Crystal record: BaPb3Te4 (Pm-3m)

This crystal was modelled from BaTe (Fm-3m) by replacing 75% of the Ba by Pb in an ordered pattern.

How was it computed?
We optimised the atoms and lattice with plane-wave PBEsol in VASP, keeping the symmetry. We then ran the hybrid HSE06@PBE (GPAW) on the result. For comparison we relaxed it with the machine-learned potential PET-OMAD-S and PBE (GPAW).

Computing times, on virtual CPUs of a shared server
Method | k-points | One run
PBEsol (VASP) | 4×4×4 | not given
PBE (GPAW) | 4×4×4 | 79 s on 2 CPUs
HSE06@PBE (GPAW) | 2×2×2 | 40 s on 2 CPUs
PET-OMAD-S | n/a | under 1 s on 1 CPU
One run is the wall time to compute the 8-atom cell from scratch, at fixed geometry with those k-points, plus any analysis of its bands, orbitals and charges, which differs between methods.

Spin-orbit coupling is left out of the properties listed below, though the crystal holds Pb and Te.

Where are the atoms?
The crystal is cubic, Pm-3m (No. 221), with a = 6.585 Å. Its sites are Te 3c (0, 1/2, 1/2), 1a (0, 0, 0); Pb 3d (0, 0, 1/2); Ba 1b (1/2, 1/2, 1/2). Ba has 6 Te at 3.29 Å.

What is known of its stability?
At 0 K, PBEsol finds a vibration that is very soft or unstable.

What does the calculation predict?
Property | PBEsol | HSE06@PBE | PET-OMAD-S | PBE
Band gap (eV) | 0.89 | 1.29 | n/a | 0.98
Formation energy (eV/atom) | −0.684 | n/a | −0.683 | −0.708
Volume per atom (Å³) | 35.70 | n/a | 35.78 | 37.73
Bulk modulus (GPa) | 41 | n/a | 41 | 35
Harmonic-mean electron mass (m_e) | 0.129 | n/a | n/a | 0.141
Shear modulus (GPa) | 21 | n/a | 18 | 19
Debye temperature from elasticity (K) | 169 | n/a | 158 | 163

In PBEsol the gap is direct in this ordered cell; the valence edge is mainly Te p and Pb s; the conduction edge is mainly Pb p and Te s. GLLB-SC in the program GPAW has no result, as it failed a test of convergence.